Relaxed structures: Ba2FeTaO6

In Ba2FeTaO6, every Ba atom was replaced by Ca, Sn or Pb. Each began in the structure of Ba2FeTaO6, and the atoms and the lattice relaxed within its symmetry.

Ca2FeTaO6 (P4/mmm), spin-polarized, unstable to distortion according to a learned potential, relaxed in PBE (VASP):
{"group": "P4/mmm", "cell": {"a": 3.919, "c": 7.942}, "sites": [["Ca", "2h", 0.5, 0.5, 0.2058], ["Fe", "1a", 0, 0, 0], ["O", "2e", 0, 0.5, 0.5], ["O", "2f", 0, 0.5, 0], ["O", "2g", 0, 0, 0.2516], ["Ta", "1b", 0, 0, 0.5]]}

Sn2FeTaO6 (P4/mmm), spin-polarized, not the ground state, unstable to distortion according to a learned potential, relaxed in PBE (VASP):
{"group": "P4/mmm", "cell": {"a": 3.971, "c": 8.145}, "sites": [["Fe", "1a", 0, 0, 0], ["O", "2e", 0, 0.5, 0.5], ["O", "2f", 0, 0.5, 0], ["O", "2g", 0, 0, 0.254], ["Sn", "2h", 0.5, 0.5, 0.2121], ["Ta", "1b", 0, 0, 0.5]]}

Pb2FeTaO6 (P4/mmm), spin-polarized, not the ground state, unstable to distortion according to a learned potential, relaxed in PBE (VASP):
{"group": "P4/mmm", "cell": {"a": 3.985, "c": 8.252}, "sites": [["Fe", "1a", 0, 0, 0], ["O", "2e", 0, 0.5, 0.5], ["O", "2f", 0, 0.5, 0], ["O", "2g", 0, 0, 0.2577], ["Pb", "2h", 0.5, 0.5, 0.2173], ["Ta", "1b", 0, 0, 0.5]]}

Pb2FeTaO6 (P4/mmm), held on the lattice of Ba2FeTaO6, spin-polarized, relaxed in PBE (VASP):
{"group": "P4/mmm", "cell": {"a": 4.026, "c": 8.488}, "sites": [["Fe", "1a", 0, 0, 0], ["O", "2e", 0, 0.5, 0.5], ["O", "2f", 0, 0.5, 0], ["O", "2g", 0, 0, 0.2619], ["Pb", "2h", 0.5, 0.5, 0.2168], ["Ta", "1b", 0, 0, 0.5]]}
